Triclinic Sr2CuAu3Sn4 from first principles

This crystal was built from SrCu2Sn2 (C2/m) by replacing 75% of the Cu by Au in an ordered pattern.

How was it computed?
VASP relaxed the cell in r2SCAN, with PBE PAW potentials (Cu, Sr_sv, Sn_d, Au), a 500 eV cutoff, Gaussian smearing of 0.1 eV. A copy was also relaxed with PBEsol (Quantum ESPRESSO).

Computing times, on virtual CPUs of a shared Intel Xeon server
Method | k-points | One run
r2SCAN (VASP) | 6×6×5 | not given
r2SCAN (GPAW) | 6×6×5 | 8 min on 8 CPUs
PBEsol (Quantum ESPRESSO) | 6×6×5 | not given
One run is the wall time to compute the 10-atom cell from scratch, at fixed geometry with those k-points, plus any analysis of its bands, orbitals and charges, which differs between methods.

The density of states is a broadened average over interpolated bands, and can be 20% or more from the value at the Fermi level itself. The k-mesh alone changes the proportions of a cell here by 1.0%, so axial ratios and single lattice constants are uncertain by about that much. The k-mesh alone can make changes of about 3% in the density of states, so its trend here is hardly resolved.

What does the calculation predict?
Property | Method and value
Formation energy (eV/atom) | r2SCAN gives −0.532, PBEsol gives −0.529
Volume per atom (Å³) | r2SCAN gives 24.71, PBEsol gives 24.03
Density of states within 0.4 eV of E_F (states/eV per atom) | r2SCAN gives 0.37, PBEsol gives 0.38

It has no band gap in r2SCAN.

What is known of its stability?
At 0 K, the machine-learned potential SevenNet-0 finds no imaginary vibration in a supercell of 80 atoms.

Where are the atoms?
The crystal is triclinic (P1). Its primitive cell in JSON:
{"lattice_angstrom": [[-5.6971, -2.2621, 0.1341], [1.6076, 4.5552, -4.8068], [1.6291, -4.5455, -4.7902]], "species": ["Au", "Au", "Au", "Cu", "Sr", "Sr", "Sn", "Sn", "Sn", "Sn"], "fractional": [[0.4895, 0.4561, 0.7033], [0.4836, 0.9398, 0.2071], [0.5144, 0.0431, 0.7851], [0.5152, 0.5569, 0.2986], [0.9971, 0.9941, 0.9923], [0.0052, 0.5057, 0.5072], [0.2687, 0.5899, 0.9797], [0.2848, 0.1227, 0.4523], [0.7087, 0.3957, 0.0481], [0.7328, 0.8959, 0.5263]]}